Relaxed structures: PtSe2

One point defect at a time was put into strained PtSe2: Se vacancy; Se interstitial. The perfect cell has 27 atoms. Its lattice was held, and the atoms relaxed.

PtSe2 (P-3m1), under +1.6% of biaxial strain in the (0001) plane, relaxed in PBE+D3(BJ) (VASP):
{"group": "P-3m1", "cell": {"a": 3.832, "c": 4.716}, "sites": [["Pt", "1a", 0, 0, 0], ["Se", "2d", "1/3", "2/3", 0.7356]]}

A neutral Se vacancy in PtSe2 (P-3m1), under +1.6% of biaxial strain in the (0001) plane, 27-atom cell, relaxed in PBE+D3(BJ) (VASP):
{"group": "R3m", "cell": {"a": 11.497, "c": 14.147}, "sites": [["Pt", "9b", 0.2212, 0.4425, 0.1138], ["Pt", "9b", 0.2213, 0.1106, 0.1096], ["Pt", "9b", 0.2216, 0.4432, 0.444], ["Se", "3a", 0, 0, 0.02], ["Se", "3a", 0, 0, 0.6891], ["Se", "9b", 0.1051, 0.2102, 0.2018], ["Se", "9b", 0.1082, 0.2165, 0.529], ["Se", "9b", 0.1108, 0.5554, 0.5311], ["Se", "18c", 0.0035, 0.3352, 0.0245]]}

A neutral Se interstitial in PtSe2 (P-3m1), under +1.6% of biaxial strain in the (0001) plane, 27-atom cell, relaxed in PBE+D3(BJ) (VASP):
{"group": "R3m", "cell": {"a": 11.497, "c": 14.147}, "sites": [["Pt", "3a", 0, 0, 0.0008], ["Pt", "3a", 0, 0, 0.2004], ["Pt", "3a", 0, 0, 0.6698], ["Pt", "18c", 0.0004, 0.3351, 0.337], ["Se", "3a", 0, 0, 0.3715], ["Se", "9b", 0.0851, 0.5425, 0.9078], ["Se", "9b", 0.1109, 0.2218, 0.9127], ["Se", "9b", 0.1109, 0.5555, 0.2479], ["Se", "9b", 0.2108, 0.4216, 0.1035], ["Se", "9b", 0.2195, 0.4391, 0.7573], ["Se", "9b", 0.2196, 0.1098, 0.7604]]}
